Relaxed structures: SnSiS2Se2

In SnSiS2Se2, every Si atom was replaced by Ti, Zr or Hf. Each began in the structure of SnSiS2Se2, and the atoms and the lattice relaxed within its symmetry.

SnSiS2Se2 (C2/m), relaxed in rev-vdW-DF2 (VASP):
{"group": "C2/m", "cell": {"a": 13.548, "b": 3.541, "c": 6.29, "beta": 114.98}, "sites": [["S", "4i", 0.1097, 0, 0.7467], ["Se", "4i", 0.1291, 0.5, 0.3125], ["Si", "2d", 0, 0.5, 0.5], ["Sn", "2a", 0, 0, 0]]}

SnTiS2Se2 (started in P-1), relaxed in rev-vdW-DF2 (VASP) (doubtful: it relaxed to a cell whose proportions differ from the given one's by over 8%):
{"group": "C2/m", "cell": {"a": 13.284, "b": 3.604, "c": 6.496, "beta": 118.11}, "sites": [["S", "4i", 0.1159, 0, 0.7631], ["Se", "4i", 0.1371, 0.5, 0.316], ["Sn", "2a", 0, 0, 0], ["Ti", "2d", 0, 0.5, 0.5]]}

SnZrS2Se2 (C2/m), relaxed in rev-vdW-DF2 (VASP):
{"group": "C2/m", "cell": {"a": 13.449, "b": 3.737, "c": 6.622, "beta": 117.73}, "sites": [["S", "4i", 0.1196, 0, 0.4552], ["Se", "4i", 0.1366, 0.5, 0.966], ["Sn", "2a", 0, 0, 0], ["Zr", "2d", 0, 0.5, 0.5]]}

SnHfS2Se2 (C2/m), relaxed in r2SCAN+D3(BJ) (VASP):
{"group": "C2/m", "cell": {"a": 13.745, "b": 3.701, "c": 6.523, "beta": 117.26}, "sites": [["Hf", "2d", 0, 0.5, 0.5], ["S", "4i", 0.1151, 0, 0.453], ["Se", "4i", 0.1306, 0.5, 0.9638], ["Sn", "2a", 0, 0, 0]]}

SnHfS2Se2 (C2/m), relaxed in rev-vdW-DF2 (VASP):
{"group": "C2/m", "cell": {"a": 13.546, "b": 3.71, "c": 6.585, "beta": 117.82}, "sites": [["Hf", "2d", 0, 0.5, 0.5], ["S", "4i", 0.1184, 0, 0.4575], ["Se", "4i", 0.1355, 0.5, 0.9637], ["Sn", "2a", 0, 0, 0]]}

SnTiS2Se2 (P-1), held on the lattice of SnSiS2Se2, relaxed in r2SCAN+D3(BJ) (VASP):
{"group": "P-1", "cell": {"a": 3.539, "b": 6.219, "c": 7.03, "alpha": 113.9, "beta": 104.57, "gamma": 90.01}, "sites": [["S", "2i", 0.1125, 0.7561, 0.225], ["Se", "2i", 0.3684, 0.7027, 0.7369], ["Sn", "1a", 0, 0, 0], ["Ti", "1e", 0.5, 0.5, 0]]}

SnTiS2Se2 (P-1), held on the lattice of SnSiS2Se2, relaxed in rev-vdW-DF2 (VASP):
{"group": "P-1", "cell": {"a": 3.541, "b": 6.297, "c": 7.002, "alpha": 114.1, "beta": 104.59, "gamma": 90.07}, "sites": [["S", "2i", 0.1139, 0.7562, 0.2277], ["Se", "2i", 0.3653, 0.6936, 0.7304], ["Sn", "1a", 0, 0, 0], ["Ti", "1e", 0.5, 0.5, 0]]}
